Relaxed structures: SnCu

One point defect at a time was put into SnCu: Cu vacancy; Sn-on-Cu antisite; Sn vacancy. The perfect cell has 32 atoms. Its lattice was held, and the atoms relaxed.

A neutral Cu vacancy in SnCu (P63/mmc), 32-atom cell, relaxed in r2SCAN:
{"group": "P-3m1", "cell": {"a": 8.287, "c": 10.009}, "sites": [["Cu", "1b", 0, 0, 0.5], ["Cu", "2c", 0, 0, 0.2482], ["Cu", "3e", 0, 0.5, 0], ["Cu", "3f", 0, 0.5, 0.5], ["Cu", "6i", 0.0012, 0.5006, 0.2498], ["Sn", "2d", "1/3", "2/3", 0.3696], ["Sn", "2d", "1/3", "2/3", 0.8738], ["Sn", "6i", 0.1621, 0.3243, 0.1213], ["Sn", "6i", 0.1663, 0.3326, 0.6251]]}

A neutral Cu vacancy in SnCu (P63/mmc), 32-atom cell, relaxed in PBEsol:
{"group": "P-3m1", "cell": {"a": 8.244, "c": 9.944}, "sites": [["Cu", "1b", 0, 0, 0.5], ["Cu", "2c", 0, 0, 0.2485], ["Cu", "3e", 0, 0.5, 0], ["Cu", "3f", 0, 0.5, 0.5], ["Cu", "6i", 0.0015, 0.5007, 0.2496], ["Sn", "2d", "1/3", "2/3", 0.3699], ["Sn", "2d", "1/3", "2/3", 0.874], ["Sn", "6i", 0.1616, 0.3232, 0.1208], ["Sn", "6i", 0.1664, 0.3328, 0.6251]]}

A neutral Cu vacancy in SnCu (P63/mmc), 32-atom cell, relaxed in r2SCAN+D3(BJ)-ATM:
{"group": "P-3m1", "cell": {"a": 8.247, "c": 9.965}, "sites": [["Cu", "1b", 0, 0, 0.5], ["Cu", "2c", 0, 0, 0.2481], ["Cu", "3e", 0, 0.5, 0], ["Cu", "3f", 0, 0.5, 0.5], ["Cu", "6i", 0.0014, 0.5007, 0.2497], ["Sn", "2d", "1/3", "2/3", 0.3699], ["Sn", "2d", "1/3", "2/3", 0.8737], ["Sn", "6i", 0.1618, 0.3237, 0.1209], ["Sn", "6i", 0.1664, 0.3327, 0.6252]]}

A neutral Sn-on-Cu antisite in SnCu (P63/mmc), 32-atom cell, relaxed in r2SCAN:
{"group": "P-3m1", "cell": {"a": 8.287, "c": 10.009}, "sites": [["Cu", "1b", 0, 0, 0.5], ["Cu", "2c", 0, 0, 0.2561], ["Cu", "3e", 0, 0.5, 0], ["Cu", "3f", 0, 0.5, 0.5], ["Cu", "6i", 0.0079, 0.5039, 0.7467], ["Sn", "1a", 0, 0, 0], ["Sn", "2d", "1/3", "2/3", 0.3802], ["Sn", "2d", "1/3", "2/3", 0.8765], ["Sn", "6i", 0.1665, 0.333, 0.6234], ["Sn", "6i", 0.1791, 0.3582, 0.1378]]}

A neutral Sn-on-Cu antisite in SnCu (P63/mmc), 32-atom cell, relaxed in r2SCAN+D3(BJ)-ATM:
{"group": "P-3m1", "cell": {"a": 8.247, "c": 9.965}, "sites": [["Cu", "1b", 0, 0, 0.5], ["Cu", "2c", 0, 0, 0.256], ["Cu", "3e", 0, 0.5, 0], ["Cu", "3f", 0, 0.5, 0.5], ["Cu", "6i", 0.0079, 0.504, 0.7467], ["Sn", "1a", 0, 0, 0], ["Sn", "2d", "1/3", "2/3", 0.3802], ["Sn", "2d", "1/3", "2/3", 0.8765], ["Sn", "6i", 0.1665, 0.333, 0.6234], ["Sn", "6i", 0.179, 0.3579, 0.1378]]}

A neutral Sn vacancy in SnCu (P63/mmc), 32-atom cell, relaxed in r2SCAN:
{"group": "P-6m2", "cell": {"a": 8.287, "c": 10.009}, "sites": [["Cu", "2h", "1/3", "2/3", 0.1239], ["Cu", "2h", "1/3", "2/3", 0.3709], ["Cu", "6n", 0.3294, 0.1647, 0.3755], ["Cu", "6n", 0.342, 0.171, 0.1253], ["Sn", "1b", 0, 0, 0.5], ["Sn", "2i", "2/3", "1/3", 0.2595], ["Sn", "3j", 0.5008, 0.0017, 0], ["Sn", "3k", 0.0044, 0.5022, 0.5], ["Sn", "6n", 0.1645, 0.3289, 0.2431]]}

A neutral Sn vacancy in SnCu (P63/mmc), 32-atom cell, relaxed in PBEsol:
{"group": "P-6m2", "cell": {"a": 8.244, "c": 9.944}, "sites": [["Cu", "2h", "1/3", "2/3", 0.1239], ["Cu", "2h", "1/3", "2/3", 0.3713], ["Cu", "6n", 0.3298, 0.1649, 0.3754], ["Cu", "6n", 0.34, 0.17, 0.1249], ["Sn", "1b", 0, 0, 0.5], ["Sn", "2i", "2/3", "1/3", 0.2576], ["Sn", "3j", 0.5009, 0.0018, 0], ["Sn", "3k", 0.0038, 0.5019, 0.5], ["Sn", "6n", 0.1645, 0.3291, 0.2434]]}

A neutral Sn vacancy in SnCu (P63/mmc), 32-atom cell, relaxed in r2SCAN+D3(BJ)-ATM:
{"group": "P-6m2", "cell": {"a": 8.247, "c": 9.965}, "sites": [["Cu", "2h", "1/3", "2/3", 0.124], ["Cu", "2h", "1/3", "2/3", 0.3711], ["Cu", "6n", 0.3297, 0.1648, 0.3755], ["Cu", "6n", 0.3405, 0.1703, 0.125], ["Sn", "1b", 0, 0, 0.5], ["Sn", "2i", "2/3", "1/3", 0.2586], ["Sn", "3j", 0.5008, 0.0016, 0], ["Sn", "3k", 0.0041, 0.5021, 0.5], ["Sn", "6n", 0.1644, 0.3287, 0.2431]]}
